Relaxed structures: MoSi2

One point defect at a time was put into strained MoSi2: Mo-on-Si antisite; Mo vacancy; Si-on-Mo antisite. The perfect cell has 27 atoms. Its lattice was held, and the atoms relaxed.

A neutral Mo-on-Si antisite in MoSi2 (Fmmm), under +0.75% of biaxial strain in the (110) plane, 27-atom cell, relaxed in PBE (VASP):
{"group": "Fmm2", "cell": {"a": 13.618, "b": 13.746, "c": 7.928}, "sites": [["Mo", "4a", 0, 0, 0], ["Mo", "4a", 0, 0, 0.3353], ["Mo", "8c", 0, 0.1686, 0.8306], ["Mo", "8d", 0.1682, 0, 0.8306], ["Mo", "16e", 0.1673, 0.1671, 0.3339], ["Si", "4a", 0, 0, 0.6677], ["Si", "8c", 0, 0.167, 0.1702], ["Si", "8c", 0, 0.167, 0.4984], ["Si", "8d", 0.1669, 0, 0.4984], ["Si", "8d", 0.1672, 0, 0.1707], ["Si", "16e", 0.1656, 0.1658, 0.9994], ["Si", "16e", 0.1675, 0.1675, 0.6666]]}

A neutral Mo vacancy in MoSi2 (Fmmm), under +0.75% of biaxial strain in the (110) plane, 27-atom cell, relaxed in PBE (VASP):
{"group": "Fmmm", "cell": {"a": 7.928, "b": 13.618, "c": 13.746}, "sites": [["Mo", "8h", 0, 0.1661, 0.5], ["Mo", "8i", 0, 0, 0.3344], ["Mo", "16m", 0, 0.1671, 0.1673], ["Si", "8g", 0.1608, 0, 0.5], ["Si", "16n", 0.1609, 0, 0.1655], ["Si", "16o", 0.1609, 0.1645, 0], ["Si", "32p", 0.1665, 0.1662, 0.334]]}

A neutral Si-on-Mo antisite in MoSi2 (Fmmm), under +0.75% of biaxial strain in the (110) plane, 27-atom cell, relaxed in PBE (VASP):
{"group": "Fmmm", "cell": {"a": 7.928, "b": 13.618, "c": 13.746}, "sites": [["Mo", "8h", 0, 0.1665, 0.5], ["Mo", "8i", 0, 0, 0.3337], ["Mo", "16m", 0, 0.1676, 0.1677], ["Si", "4a", 0, 0, 0], ["Si", "8g", 0.1655, 0, 0.5], ["Si", "16n", 0.1661, 0, 0.1707], ["Si", "16o", 0.1661, 0.17, 0], ["Si", "32p", 0.166, 0.1666, 0.3335]]}
